Relaxed structures from a DFT study of Zr on Cu's site in Cu2O (Pn-3m)

They can include metastable forms and reference structures, such as a clean host or a free molecule. Learned potentials proposed many of the starting structures, and made any amorphous part.

A periodic cell (Cu35O18Zr, charge +3), relaxed in DD-RSH-CAM:
54
Lattice="0 -4.2466 -8.4931 -8.4931 0 4.2466 -4.2466 8.4931 0" pbc="T T T"
Zr -4.229 3.361 -7.617
O -3.277 1.524 -7.517
Cu -2.125 0.245 -6.542
Cu -4.329 -2.05 -6.387
Cu -6.581 4.377 -6.437
Cu -6.371 -0.052 -6.298
O -5.183 3.259 -5.777
Cu -4.233 1.381 -5.669
O -1.124 -0.949 -5.487
O -9.391 3.341 -5.42
O -5.34 -1.089 -5.174
Cu -6.31 2.275 -4.481
Cu -10.344 2.182 -4.354
Cu -4.234 4.235 -4.405
Cu -2.073 -2.032 -4.333
Cu -8.445 0.104 -4.273
Cu -8.355 4.354 -4.284
Cu -6.472 -2.226 -4.223
Cu -2.127 2.041 -4.196
Cu -4.258 -0.183 -3.995
O -7.325 1.204 -3.312
O -7.521 -3.4 -3.181
O -7.296 5.382 -3.186
O -3.176 0.996 -3.097
Cu -8.55 -2.096 -2.237
Cu -6.394 0.037 -2.201
Cu -8.426 2.144 -2.175
Cu -4.248 2.131 -2.089
Cu -6.283 4.272 -2.123
Cu -8.467 6.335 -2.126
Cu -4.235 6.42 -2.134
Cu -2.024 0.025 -1.994
Cu -10.431 4.339 -2.04
O -5.387 -1.128 -1.153
O -9.549 3.071 -1.04
O -5.28 3.22 -1.011
O -5.201 7.452 -0.85
Cu -8.544 0.027 -0.084
Cu -4.362 0.011 -0.102
Cu -6.525 6.284 -0.127
Cu -6.402 2.134 0.004
Cu -2.188 2.232 -0.024
Cu -8.486 4.137 0.038
Cu -4.251 4.398 0.008
Cu -10.681 6.334 -0.045
O -3.341 1.174 0.935
O -7.509 1.06 1.048
O -11.741 5.278 1.029
O -7.415 5.224 1.083
Cu -8.428 6.408 2.047
Cu -6.356 0.052 2.057
Cu -8.522 2.145 2.148
Cu -10.636 4.273 2.118
O -9.544 3.265 3.22

A periodic cell (Cu35O18Zr, charge +1), relaxed in DD-RSH-CAM:
54
Lattice="0 -4.2466 -8.4931 -8.4931 0 4.2466 -4.2466 8.4931 0" pbc="T T T"
O -3.2 0.94 -7.44
Cu -6.159 0.241 -6.453
Cu -2.087 -0.079 -6.365
Cu -4.162 2.105 -6.38
Cu -4.365 -2.206 -6.159
Cu -6.46 4.064 -6.205
O -0.976 -1.105 -5.301
O -5.146 -0.838 -5.256
O -5.17 3.165 -5.259
O -9.403 2.91 -5.236
Cu -8.219 -0.037 -4.631
Cu -2.041 -2.167 -4.243
Cu -6.234 -1.908 -4.194
Cu -4.096 0.209 -4.214
Cu -10.549 1.902 -4.236
Cu -6.301 2.116 -4.197
Cu -8.419 4.117 -4.206
Cu -4.144 4.208 -4.135
O -7.532 -3.141 -3.533
O -7.466 1.067 -3.197
O -7.359 5.271 -3.188
O -3.084 1.276 -3.143
Cu -10.727 4.26 -2.411
Cu -4.257 -2.129 -2.251
Cu -2.269 -0.154 -2.275
Cu -8.498 -2.18 -2.21
Cu -8.525 2.155 -2.173
Cu -6.47 -0.032 -2.143
Cu -6.339 4.157 -2.087
Cu -4.297 2.105 -2.023
Cu -4.11 6.384 -2.047
O -9.596 3.344 -1.251
O -5.453 -1.222 -1.183
O -0.85 -0.759 -1.149
O -5.449 3.016 -0.911
Cu -8.417 4.507 -0.404
Cu -6.156 6.59 -0.14
Cu -4.49 -0.254 0.043
Cu -10.514 2.312 -0.013
Cu -10.651 6.215 0.024
Cu -8.472 -0.093 0.132
Cu -4.32 4.114 0.05
Cu -6.488 1.949 0.239
Cu -2.601 1.714 0.391
O -7.26 5.426 0.747
O -11.563 5.175 1.255
O -3.635 0.63 1.417
O -7.521 0.859 1.453
Cu -8.267 3.27 1.609
Cu -8.376 6.206 2.032
Cu -6.227 -0.29 2.185
Cu -10.597 3.945 2.377
Zr -8.592 1.141 3.262
O -9.899 2.561 3.6

A periodic cell (Cu35O18Zr, charge +2, net moment 1 μB), relaxed in HSE06:
54
Lattice="0 -4.2466 -8.4931 -8.4931 0 4.2466 -4.2466 8.4931 0" pbc="T T T"
O -3.271 1.494 -7.558
Zr -4.234 3.347 -7.627
Cu -2.179 0.23 -6.51
Cu -6.583 4.4 -6.449
Cu -4.357 -2.058 -6.346
Cu -6.317 -0.066 -6.273
O -5.206 3.29 -5.772
Cu -4.22 1.415 -5.658
O -1.137 -0.943 -5.473
O -9.336 3.291 -5.43
O -5.364 -1.156 -5.096
Cu -10.356 2.175 -4.376
Cu -6.251 2.224 -4.431
Cu -4.233 4.183 -4.378
Cu -2.079 -2.042 -4.326
Cu -8.457 0.086 -4.272
Cu -8.319 4.316 -4.285
Cu -6.506 -2.26 -4.183
Cu -2.129 2.052 -4.206
Cu -4.25 -0.19 -3.958
O -7.324 1.17 -3.291
O -7.563 -3.388 -3.156
O -7.299 5.375 -3.176
O -3.149 1.003 -3.05
Cu -8.58 -2.097 -2.22
Cu -6.403 0.006 -2.174
Cu -8.432 2.132 -2.184
Cu -4.246 2.135 -2.084
Cu -10.461 4.343 -2.057
Cu -6.272 4.266 -2.123
Cu -8.468 6.318 -2.105
Cu -4.221 6.422 -2.136
Cu -2.014 0.026 -1.988
O -5.376 -1.135 -1.121
O -9.531 3.096 -1.059
O -5.298 3.196 -0.997
O -5.188 7.463 -0.891
Cu -6.508 6.29 -0.162
Cu -8.54 0.002 -0.064
Cu -4.358 0.012 -0.081
Cu -6.392 2.096 0.024
Cu -2.197 2.248 -0.028
Cu -8.454 4.133 0.018
Cu -4.288 4.373 0.043
Cu -10.689 6.316 -0.038
O -3.37 1.209 0.941
O -11.757 5.258 1.04
O -7.485 1.013 1.074
O -7.361 5.189 1.053
Cu -8.364 6.359 2.046
Cu -6.316 0.001 2.069
Cu -8.505 2.125 2.138
Cu -10.635 4.261 2.117
O -9.53 3.241 3.196

A periodic cell (Cu35O18Zr, charge +2, net moment 1 μB), relaxed in DD-RSH-CAM:
54
Lattice="0 -4.2466 -8.4931 -8.4931 0 4.2466 -4.2466 8.4931 0" pbc="T T T"
Zr -5.019 4.253 -7.698
O -3.07 0.727 -7.514
Cu -4.045 -2.231 -6.421
Cu -4.11 1.809 -6.446
Cu -2.04 -0.174 -6.314
O -5.112 3.287 -5.912
Cu -6.967 4.261 -5.694
O -5.273 -1.133 -5.403
O -9.651 3.174 -5.199
O -1.046 -1.114 -5.112
Cu -6.269 2.196 -4.448
Cu -4.332 4.277 -4.448
Cu -6.424 -2.144 -4.332
Cu -4.244 -0.048 -4.335
Cu -8.379 0.117 -4.263
Cu -10.63 1.983 -4.224
Cu -2.203 -2.161 -4.119
Cu -8.661 4.267 -4.057
O -3.164 0.999 -3.267
O -7.591 -3.182 -3.245
O -7.295 1.128 -3.179
O -7.571 5.359 -3.007
Cu -4.243 2.07 -2.256
Cu -2.05 -0.012 -2.153
Cu -10.639 4.266 -2.187
Cu -8.443 2.123 -2.13
Cu -6.436 4.214 -2.111
Cu -4.285 6.396 -2.059
Cu -4.335 -2.048 -1.959
Cu -8.319 -1.934 -2.006
Cu -6.343 0.057 -2.044
O -5.323 3.086 -1.184
O -9.57 3.185 -1.12
O -5.331 -0.956 -0.89
O -5.266 7.47 -0.884
Cu -2.028 2.352 -0.177
Cu -10.607 2.079 -0.08
Cu -4.221 4.047 -0.092
Cu -6.431 6.145 -0.126
Cu -6.337 2.084 -0.009
Cu -8.53 4.224 0.018
Cu -8.486 0.022 0.122
Cu -4.068 0.031 0.074
Cu -10.701 6.438 0.073
O -2.595 0.941 0.903
O -11.853 5.331 0.996
O -7.397 1.105 1.132
O -7.5 5.295 1.135
Cu -10.677 4.362 2.017
Cu -8.458 2.248 2.088
Cu -6.355 4.219 2.102
Cu -6.378 0.017 2.191
Cu -8.518 6.411 2.213
O -9.464 3.439 3.047
